Computed properties of Y5SnS4 (I4/m)

The starting structure is a calculated one from the Alexandria database (agm006126758).

Our DFT code relaxed the cell in r2SCAN, with our DFT code's soft PAW datasets, plane waves to 500 eV, Gaussian smearing of 0.1 eV. A copy was also relaxed with PBEsol (our DFT code) and the machine-learned potential MACE-MPA-0.

Computing times, on virtual CPUs of a shared AMD EPYC server
Method | k-points | One run
r2SCAN (our DFT code) | 6×6×6 | 64 s on 1 CPU
r2SCAN (VASP) | 6×6×6 | not given
PBEsol (our DFT code) | 6×6×6 | 37 s on 1 CPU
r2SCAN-L (VASP) | 6×6×6 | not given
r2SCAN+D3(BJ)-ATM (our DFT code) | 6×6×6 | 39 s on 1 CPU
HSE06 (our DFT code) | 6×6×6 | 51 s on 8 CPUs
HSE12s (our DFT code) | 6×6×6 | 46 s on 8 CPUs
MACE-MPA-0 | n/a | under 1 s on 1 CPU
One run is the wall time to compute the 10-atom cell from scratch, at fixed geometry with those k-points, plus any analysis of its bands, orbitals and charges, which differs between methods.

The formation energy's elemental references include the S8 molecule. The density of states is a broadened average over interpolated bands, and can be 20% or more from the value at the Fermi level itself.

The crystal is tetragonal (I4/m). Its primitive cell in JSON:
{"lattice_angstrom": [[-4.4942, 4.4942, 2.8508], [4.4942, -4.4942, 2.8508], [4.4942, 4.4942, -2.8508]], "species": ["S", "S", "S", "S", "Y", "Y", "Y", "Y", "Y", "Sn"], "fractional": [[0.1034, 0.698, 0.8014], [0.8966, 0.302, 0.1986], [0.302, 0.1034, 0.4053], [0.698, 0.8966, 0.5947], [0.0, 0.0, 0.0], [0.19, 0.3958, 0.5858], [0.81, 0.6042, 0.4142], [0.6042, 0.19, 0.7941], [0.3958, 0.81, 0.2059], [0.5, 0.5, 0.0]]}

Property | Method and value
Formation energy (eV/atom) | r2SCAN gives −1.992, PBEsol gives −1.843, MACE-MPA-0 gives −1.721
Volume per atom (Å³) | r2SCAN gives 23.03, PBEsol gives 22.11, MACE-MPA-0 gives 23.02
Bulk modulus (GPa) | PBEsol gives 88, MACE-MPA-0 gives 77
Density of states at E_F (states/eV per atom) | r2SCAN gives 0.39, PBEsol gives 0.39

It has no band gap in r2SCAN, and the states at the Fermi level are mainly Y d. It has none in HSE06 or HSE12s either.

At 0 K, PBEsol finds no imaginary vibration at the zone centre.